Relaxed structures: HfS3

In HfS3, one S atom in 24 (site 3 of 3) was replaced by Ge, Sb or Bi. All runs used one cell of 32 atoms, in which the atoms and the lattice relaxed.

Ge substituting for S (site 3 of 3) in HfS3 (P21/m), 1 in 24, spin-polarized, relaxed in r2SCAN+D3(BJ):
32
Lattice="-5.1233 7.1878 -0.0536 -5.1233 -7.1878 -0.0536 4.0138 0 8.9672" pbc="T T T"
S -3.43 -2.688 1.424
S -5.518 -2.582 1.447
S -8.554 0.891 1.37
S -0.395 0.785 1.501
S -3.372 0.871 1.474
S -3.372 4.52 1.474
S -5.457 0.96 1.586
S -5.457 4.431 1.586
Hf -4.51 -4.492 2.879
Hf -4.394 -0.904 3.054
Hf 0.729 -0.893 3.107
Hf -4.303 2.695 3.084
Ge -1.975 -4.492 3.733
S -6.944 -0.873 3.935
S -1.821 -0.924 3.989
S -1.827 2.695 3.975
S -4.349 -2.739 4.856
S -4.381 0.889 4.923
S 0.775 0.942 4.909
S -4.381 4.502 4.923
Hf -6.915 0.876 5.842
Hf -1.814 0.901 5.821
Hf -1.814 4.49 5.821
Hf -1.791 -2.673 5.895
S -5.886 -0.942 7.339
S -2.85 -4.492 7.39
S -0.767 -4.492 7.411
S -2.844 -0.875 7.409
S -0.762 -0.855 7.392
S -2.851 2.695 7.378
S -0.775 2.695 7.367
S 2.28 -0.922 7.463

Ge substituting for S (site 3 of 3) in HfS3 (P21/m), 1 in 24, spin-polarized, relaxed in rVV10:
32
Lattice="-5.1747 7.2586 -0.0644 -5.1747 -7.2586 -0.0644 4.0722 0 9.0469" pbc="T T T"
S -3.432 -2.732 1.426
S -5.573 -2.608 1.439
S -8.606 0.917 1.362
S -0.399 0.793 1.503
S -3.346 0.855 1.457
S -3.346 4.589 1.457
S -5.492 0.977 1.557
S -5.492 4.467 1.557
Hf -4.553 -4.537 2.895
Hf -4.424 -0.91 3.053
Hf 0.751 -0.905 3.117
Hf -4.321 2.722 3.051
Ge -1.949 -4.537 3.688
S -1.831 -0.956 4.017
S -7.006 -0.859 3.953
S -1.837 2.722 4.007
S -4.389 -2.758 4.896
S -4.428 0.905 4.948
S -4.428 4.539 4.948
S 0.786 0.943 4.961
Hf -6.994 0.881 5.902
Hf -1.836 0.911 5.877
Hf -1.836 4.533 5.877
Hf -1.819 -2.696 5.966
S -5.942 -0.951 7.405
S -0.776 2.722 7.438
S -2.892 -4.537 7.48
S -0.768 -4.537 7.478
S -2.887 -0.881 7.49
S -0.768 -0.864 7.469
S -2.889 2.722 7.459
S 2.287 -0.934 7.554

Ge substituting for S (site 3 of 3) in HfS3 (P21/m), 1 in 24, spin-polarized, relaxed in HSE06+D3(BJ):
32
Lattice="-5.0475 7.1324 -0.0638 -5.0475 -7.1324 -0.0638 3.974 0 8.7967" pbc="T T T"
S -3.366 -2.658 1.327
S -8.413 0.875 1.263
S -5.442 -2.553 1.368
S -0.395 0.77 1.432
S -3.314 0.872 1.383
S -3.314 4.478 1.383
S -5.385 0.951 1.512
S -5.385 4.399 1.512
Hf -4.441 -4.458 2.769
Hf -4.314 -0.895 2.964
Hf 0.733 -0.888 3.028
Hf -4.227 2.675 2.997
Ge -1.94 -4.458 3.639
S -6.83 -0.868 3.832
S -1.783 -0.915 3.895
S -1.789 2.675 3.882
S -4.267 -2.728 4.754
S -4.304 0.881 4.83
S 0.78 0.945 4.818
S -4.304 4.469 4.83
Hf -6.806 0.871 5.735
Hf -1.776 0.893 5.725
Hf -1.776 4.456 5.725
Hf -1.759 -2.654 5.799
S -5.772 -0.936 7.215
S -2.805 -4.458 7.298
S -0.73 -4.458 7.297
S -2.798 -0.866 7.309
S -0.725 -0.847 7.279
S -2.804 2.675 7.279
S -0.735 2.675 7.255
S 2.249 -0.917 7.372

Sb substituting for S (site 3 of 3) in HfS3 (P21/m), 1 in 24, spin-polarized, relaxed in r2SCAN+D3(BJ):
32
Lattice="-5.1683 7.1838 -0.0194 -5.1683 -7.1838 -0.0194 3.9889 0 8.989" pbc="T T T"
S -3.509 -2.704 1.507
S -5.591 -2.594 1.519
S -3.341 0.8 1.5
S -0.423 0.798 1.538
S -8.677 0.908 1.487
S -5.423 0.911 1.519
S -5.423 4.477 1.519
S -3.341 4.588 1.5
Hf -4.612 -4.49 2.982
Hf -4.31 2.694 2.983
Hf -4.46 -0.896 3.12
Hf 0.708 -0.9 3.14
Sb -1.881 -4.49 3.741
S -1.882 -0.974 4.033
S -7.051 -0.822 4.014
S -1.882 2.694 4.001
S -4.469 -2.715 4.944
S -4.465 0.92 4.945
S -4.465 4.468 4.945
S 0.699 0.919 4.963
Hf -1.888 0.896 5.845
Hf -1.888 4.492 5.845
Hf -1.892 -6.311 6.003
Hf -1.892 -2.669 6.003
S -6.005 -0.953 7.428
S -0.836 -0.843 7.447
S -2.916 2.694 7.402
S -0.841 2.694 7.378
S -2.927 -4.49 7.516
S -0.84 -4.49 7.491
S 2.247 -0.957 7.492
S -2.921 -0.839 7.473

Sb substituting for S (site 3 of 3) in HfS3 (P21/m), 1 in 24, spin-polarized, relaxed in rVV10:
32
Lattice="-5.2241 7.2681 -0.0372 -5.2241 -7.2681 -0.0372 4.0627 0 9.0715" pbc="T T T"
S -3.516 -2.744 1.491
S -5.641 -2.617 1.496
S -3.341 0.802 1.476
S -0.417 0.8 1.533
S -8.74 0.927 1.454
S -5.467 0.929 1.503
S -5.467 4.522 1.503
S -3.341 4.649 1.476
Hf -4.653 -4.543 2.972
Hf -4.326 2.726 2.972
Hf -4.489 -0.906 3.116
Hf 0.735 -0.911 3.153
Sb -1.884 -4.543 3.757
S -7.111 -0.829 4.019
S -1.886 2.726 4.026
S -1.887 -0.988 4.057
S -4.504 -2.746 4.967
S -4.5 0.93 4.968
S 0.72 0.929 5.004
S -4.5 4.521 4.968
Hf -1.898 0.906 5.897
Hf -1.898 4.545 5.897
Hf -1.903 -6.386 6.056
Hf -1.903 -2.7 6.056
S -0.835 2.726 7.448
S -6.052 -0.966 7.475
S -0.828 -0.851 7.513
S -2.951 -0.847 7.543
S -2.946 2.726 7.473
S -2.959 -4.543 7.584
S -0.833 -4.543 7.556
S 2.274 -0.97 7.58

Sb substituting for S (site 3 of 3) in HfS3 (P21/m), 1 in 24, spin-polarized, relaxed in HSE06+D3(BJ):
32
Lattice="-5.0853 7.1261 -0.0288 -5.0853 -7.1261 -0.0288 3.9418 0 8.8196" pbc="T T T"
S -3.431 -2.676 1.417
S -5.502 -2.566 1.441
S -3.273 0.789 1.405
S -8.516 0.894 1.388
S -5.344 0.898 1.441
S -5.344 4.446 1.441
S -3.273 4.556 1.405
S -0.417 0.784 1.469
Hf -4.53 -4.454 2.88
Hf -4.227 2.672 2.881
Hf -4.377 -0.887 3.034
Hf 0.708 -0.894 3.062
Sb -1.841 -4.454 3.662
S -1.843 -0.969 3.94
S -6.929 -0.812 3.911
S -1.843 2.672 3.907
S -4.384 -2.701 4.847
S -4.392 0.921 4.85
S 0.701 0.92 4.876
S -4.392 4.424 4.85
Hf -1.852 0.889 5.747
Hf -1.852 4.456 5.747
Hf -1.857 -6.258 5.91
Hf -1.857 -2.65 5.91
S -5.881 -0.95 7.302
S -0.796 -0.832 7.331
S -2.873 2.672 7.303
S -0.806 2.672 7.268
S -2.885 -4.454 7.425
S -0.806 -4.454 7.388
S 2.213 -0.955 7.406
S -2.873 -0.827 7.377

Bi substituting for S (site 3 of 3) in HfS3 (P21/m), 1 in 24, spin-polarized, relaxed in r2SCAN+D3(BJ):
32
Lattice="-5.1997 7.1837 -0.0205 -5.1997 -7.1837 -0.0205 4.0155 0 8.9877" pbc="T T T"
S -3.557 -2.714 1.507
S -5.643 -2.574 1.52
S -3.338 0.78 1.5
S -0.443 0.778 1.54
S -8.757 0.918 1.487
S -5.425 0.921 1.517
S -5.425 4.467 1.517
S -3.338 4.608 1.5
Hf -4.685 -4.49 2.97
Hf -4.288 2.694 2.969
Hf -4.486 -0.896 3.126
Hf 0.714 -0.9 3.146
Bi -1.891 -4.49 3.676
S -1.893 -0.983 4.036
S -7.092 -0.813 4.015
S -1.892 2.694 4.002
S -4.501 -2.719 4.942
S -4.486 0.924 4.943
S -4.486 4.463 4.943
S 0.699 0.923 4.963
Hf -1.898 0.892 5.842
Hf -1.898 4.496 5.842
Hf -1.904 -6.315 6.015
Hf -1.904 -2.664 6.015
S -6.046 -0.957 7.43
S -2.926 2.694 7.398
S -0.85 2.694 7.371
S -2.94 -4.49 7.519
S -0.85 -4.49 7.492
S 2.267 -0.962 7.497
S -2.933 -0.834 7.476
S -0.847 -0.839 7.451

Bi substituting for S (site 3 of 3) in HfS3 (P21/m), 1 in 24, spin-polarized, relaxed in rVV10:
32
Lattice="-5.2578 7.2647 -0.0381 -5.2578 -7.2647 -0.0381 4.0905 0 9.0645" pbc="T T T"
S -3.566 -2.754 1.491
S -5.7 -2.593 1.495
S -3.338 0.78 1.476
S -0.442 0.777 1.533
S -8.824 0.938 1.453
S -5.474 0.942 1.502
S -5.474 4.507 1.502
S -3.338 4.669 1.476
Hf -4.735 -4.54 2.955
Hf -4.301 2.724 2.956
Hf -4.517 -0.905 3.118
Hf 0.741 -0.911 3.156
Bi -1.896 -4.54 3.673
S -7.156 -0.817 4.018
S -1.898 2.724 4.025
S -1.898 -0.999 4.056
S -4.536 -2.749 4.963
S -4.523 0.935 4.965
S 0.722 0.933 5.001
S -4.523 4.514 4.965
Hf -1.91 0.902 5.893
Hf -1.91 4.546 5.893
Hf -1.915 -6.391 6.066
Hf -1.915 -2.69 6.066
S -0.844 2.724 7.437
S -0.843 -4.54 7.548
S -6.097 -0.969 7.476
S -2.963 -0.842 7.545
S -0.839 -0.847 7.514
S -2.955 2.724 7.469
S -2.971 -4.54 7.581
S 2.294 -0.974 7.583

Bi substituting for S (site 3 of 3) in HfS3 (P21/m), 1 in 24, spin-polarized, relaxed in HSE06+D3(BJ):
32
Lattice="-5.1162 7.1266 -0.0304 -5.1162 -7.1266 -0.0304 3.9688 0 8.8144" pbc="T T T"
S -3.481 -2.683 1.412
S -5.553 -2.55 1.441
S -3.271 0.772 1.405
S -8.597 0.901 1.381
S -5.343 0.904 1.432
S -5.343 4.441 1.432
S -3.271 4.573 1.405
S -0.437 0.768 1.472
Hf -4.598 -4.454 2.868
Hf -4.21 2.672 2.867
Hf -4.402 -0.887 3.037
Hf 0.714 -0.894 3.068
Bi -1.851 -4.454 3.601
S -1.853 -0.977 3.939
S -6.97 -0.805 3.908
S -1.853 2.672 3.907
S -4.415 -2.704 4.844
S -4.412 0.925 4.847
S -4.412 4.42 4.847
S 0.701 0.923 4.875
Hf -1.862 0.885 5.741
Hf -1.862 4.46 5.741
Hf -1.868 -6.262 5.917
Hf -1.868 -2.646 5.917
S -5.923 -0.953 7.302
S -0.807 -0.829 7.333
S -2.88 2.672 7.298
S -0.813 2.672 7.257
S -2.895 -4.454 7.426
S -0.814 -4.454 7.385
S 2.232 -0.959 7.407
S -2.884 -0.822 7.376
